Relaxed structures: Be2Hg4TeSe5

In Be2Hg4TeSe5, a fraction x of the Be atoms was replaced by Zn. Every composition used one cell of 12 atoms with 2 of these sites, and the atoms and the lattice relaxed.

Be2Hg4TeSe5 (Cm), relaxed in r2SCAN:
{"group": "Cm", "cell": {"a": 7.246, "b": 12.359, "c": 6.844, "beta": 90.72}, "sites": [["Be", "2a", 0.1579, 0.5, 0.9674], ["Be", "2a", 0.3279, 0, 0.501], ["Hg", "4b", 0.1715, 0.1566, 0.0048], ["Hg", "4b", 0.3366, 0.3389, 0.5035], ["Se", "2a", 0.3716, 0, 0.8312], ["Se", "4b", 0.1871, 0.1481, 0.3952], ["Se", "4b", 0.3143, 0.3499, 0.8922], ["Te", "2a", 0.1237, 0.5, 0.3299]]}

BeZnHg4TeSe5 (Cm), relaxed in PBEsol:
{"group": "Cm", "cell": {"a": 7.254, "b": 12.491, "c": 6.924, "beta": 90.32}, "sites": [["Be", "2a", 0.1642, 0.5, 0.9685], ["Hg", "4b", 0.1703, 0.1618, 0.0033], ["Hg", "4b", 0.3324, 0.3376, 0.5068], ["Se", "2a", 0.3715, 0, 0.8569], ["Se", "4b", 0.1761, 0.158, 0.3866], ["Se", "4b", 0.3162, 0.3505, 0.887], ["Te", "2a", 0.1434, 0.5, 0.3227], ["Zn", "2a", 0.331, 0, 0.5051]]}

Zn2Hg4TeSe5 (Cm), relaxed in PBEsol:
{"group": "Cm", "cell": {"a": 7.383, "b": 12.716, "c": 6.997, "beta": 90.23}, "sites": [["Hg", "4b", 0.1637, 0.1673, 0.4971], ["Hg", "4b", 0.3293, 0.3377, 0.9969], ["Se", "2a", 0.1495, 0.5, 0.1471], ["Se", "4b", 0.1727, 0.1599, 0.1179], ["Se", "4b", 0.3245, 0.3424, 0.617], ["Te", "2a", 0.3561, 0, 0.6511], ["Zn", "2a", 0.1783, 0.5, 0.4961], ["Zn", "2a", 0.3358, 0, 0.0274]]}
